Relaxed structures: Pd3In

In Pd3In, one Pd atom in 24 (site 2 of 2) was replaced by Si, Ti or W. All runs used one cell of 32 atoms, in which the atoms and the lattice relaxed.

Si substituting for Pd (site 2 of 2) in Pd3In (I4/mmm), 1 in 24, relaxed in r2SCAN:
{"group": "I-4m2", "cell": {"a": 8.177, "c": 15.337}, "sites": [["In", "8i", 0, 0.2343, 0.6201], ["In", "8i", 0, 0.2453, 0.1252], ["Pd", "2a", 0, 0, 0], ["Pd", "2b", 0, 0, 0.5], ["Pd", "2c", 0, 0.5, 0.25], ["Pd", "4e", 0, 0, 0.2454], ["Pd", "4f", 0, 0.5, 0.0053], ["Pd", "8g", 0.2454, 0.2454, 0], ["Pd", "8h", 0.2478, 0.2522, 0.75], ["Pd", "8i", 0, 0.2517, 0.3736], ["Pd", "8i", 0, 0.2876, 0.8668], ["Si", "2d", 0, 0.5, 0.75]]}

Si substituting for Pd (site 2 of 2) in Pd3In (I4/mmm), 1 in 24, relaxed in PBEsol:
{"group": "I-4m2", "cell": {"a": 8.092, "c": 15.309}, "sites": [["In", "8i", 0, 0.2355, 0.6201], ["In", "8i", 0, 0.2449, 0.1256], ["Pd", "2a", 0, 0, 0], ["Pd", "2b", 0, 0, 0.5], ["Pd", "2c", 0, 0.5, 0.25], ["Pd", "4e", 0, 0, 0.2464], ["Pd", "4f", 0, 0.5, 0.0047], ["Pd", "8g", 0.2459, 0.2459, 0], ["Pd", "8h", 0.2461, 0.2539, 0.75], ["Pd", "8i", 0, 0.2525, 0.3735], ["Pd", "8i", 0, 0.2822, 0.8689], ["Si", "2d", 0, 0.5, 0.75]]}

Ti substituting for Pd (site 2 of 2) in Pd3In (I4/mmm), 1 in 24, relaxed in r2SCAN:
{"group": "I-4m2", "cell": {"a": 8.141, "c": 15.506}, "sites": [["In", "8i", 0, 0.2368, 0.6195], ["In", "8i", 0, 0.2466, 0.1267], ["Pd", "2a", 0, 0, 0], ["Pd", "2b", 0, 0, 0.5], ["Pd", "2c", 0, 0.5, 0.25], ["Pd", "4e", 0, 0, 0.2463], ["Pd", "4f", 0, 0.5, 0.0044], ["Pd", "8g", 0.2465, 0.2465, 0], ["Pd", "8h", 0.2406, 0.2594, 0.75], ["Pd", "8i", 0, 0.2528, 0.3726], ["Pd", "8i", 0, 0.2705, 0.8744], ["Ti", "2d", 0, 0.5, 0.75]]}

Ti substituting for Pd (site 2 of 2) in Pd3In (I4/mmm), 1 in 24, relaxed in PBEsol:
{"group": "I-4m2", "cell": {"a": 8.08, "c": 15.398}, "sites": [["In", "8i", 0, 0.2376, 0.6199], ["In", "8i", 0, 0.2467, 0.1267], ["Pd", "2a", 0, 0, 0], ["Pd", "2b", 0, 0, 0.5], ["Pd", "2c", 0, 0.5, 0.25], ["Pd", "4e", 0, 0, 0.247], ["Pd", "4f", 0, 0.5, 0.0036], ["Pd", "8g", 0.2467, 0.2467, 0], ["Pd", "8h", 0.2413, 0.2587, 0.75], ["Pd", "8i", 0, 0.253, 0.3729], ["Pd", "8i", 0, 0.2682, 0.8746], ["Ti", "2d", 0, 0.5, 0.75]]}

W substituting for Pd (site 2 of 2) in Pd3In (I4/mmm), 1 in 24, relaxed in r2SCAN:
{"group": "I-4m2", "cell": {"a": 8.141, "c": 15.502}, "sites": [["In", "8i", 0, 0.2371, 0.6193], ["In", "8i", 0, 0.2473, 0.1272], ["Pd", "2a", 0, 0, 0], ["Pd", "2b", 0, 0, 0.5], ["Pd", "2c", 0, 0.5, 0.25], ["Pd", "4e", 0, 0, 0.2467], ["Pd", "4f", 0, 0.5, 0.0049], ["Pd", "8g", 0.2465, 0.2465, 0], ["Pd", "8h", 0.2395, 0.2605, 0.75], ["Pd", "8i", 0, 0.2528, 0.3727], ["Pd", "8i", 0, 0.2693, 0.8746], ["W", "2d", 0, 0.5, 0.75]]}

W substituting for Pd (site 2 of 2) in Pd3In (I4/mmm), 1 in 24, relaxed in PBEsol:
{"group": "I-4m2", "cell": {"a": 8.078, "c": 15.411}, "sites": [["In", "8i", 0, 0.2375, 0.6195], ["In", "8i", 0, 0.2474, 0.1272], ["Pd", "2a", 0, 0, 0], ["Pd", "2b", 0, 0, 0.5], ["Pd", "2c", 0, 0.5, 0.25], ["Pd", "4e", 0, 0, 0.2472], ["Pd", "4f", 0, 0.5, 0.0043], ["Pd", "8g", 0.2466, 0.2466, 0], ["Pd", "8h", 0.2401, 0.2599, 0.75], ["Pd", "8i", 0, 0.253, 0.3729], ["Pd", "8i", 0, 0.2677, 0.8748], ["W", "2d", 0, 0.5, 0.75]]}
